Ca4LaYSe6 (C2/m)

This crystal was derived from Ca2LaSe3 (P-3m1) by replacing 50% of the La by Y in an ordered pattern.

How was it computed?
r2SCAN: meta-GGA DFT, gave the structure
HSE06: hybrid DFT, relaxed for itself
PBEsol: plane-wave DFT, relaxed for itself

Computing times, on virtual CPUs of a shared Intel Xeon server
Method | k-points | One run
r2SCAN | 7×7×7 | 2.9 min on 4 CPUs
PBEsol | 7×7×7 | 2.9 min on 2 CPUs
r2SCAN+SOC | 7×7×7 | 4 min on 8 CPUs
HSE06 | 7×7×7 | 3.4 min on 16 CPUs
One run is the wall time to compute the 12-atom cell from scratch, at fixed geometry with those k-points, plus any analysis of its bands, orbitals and charges, which differs between methods.

HSE06 tends to make a metal's bands too wide and its moments too large, so a GGA is often nearer to measurement. The density of states is a broadened average over interpolated bands, and can be 20% or more from the value at the Fermi level itself.

Where are the atoms?
The crystal is monoclinic (C2/m). Its primitive cell in extended XYZ format, in Å:
12
Lattice="-4.1697 0 0 0 7.2376 0.005 2.0849 -3.6259 -10.3485" pbc="T T T"
Ca -2.085 -1.217 -6.906
Ca 0 2.415 -6.839
Ca 0 4.828 -3.437
Ca -2.085 1.197 -3.504
Se -2.085 3.642 -5.149
Se 0 -0.031 -5.195
Se -2.085 6.106 -1.72
Se 0 2.33 -1.79
Se 0 -2.494 -8.624
Se -2.085 1.282 -8.553
Y 0 0 0
La -2.085 3.619 0.002

What does the calculation predict?
Property | r2SCAN | HSE06 | PBEsol
Formation energy (eV/atom) | −2.238 | −2.141 | −1.995
Volume per atom (Å³) | 26.02 | 25.94 | 25.07
Bulk modulus (GPa) | n/a | n/a | 60
Density of states within 0.4 eV of E_F (states/eV per atom) | 0.26 | 0.21 | 0.27
Shear modulus (GPa) | n/a | n/a | 37
Debye temperature from elasticity (K) | n/a | n/a | 316

It has no band gap in r2SCAN. It has none in HSE06 either.

What is known of its stability?
At 0 K, r2SCAN finds no imaginary vibration at the zone centre. Its r2SCAN energy of mixing from Ca2LaSe3 and Ca2YSe3 in the P-3m1 structure is +5 meV/atom.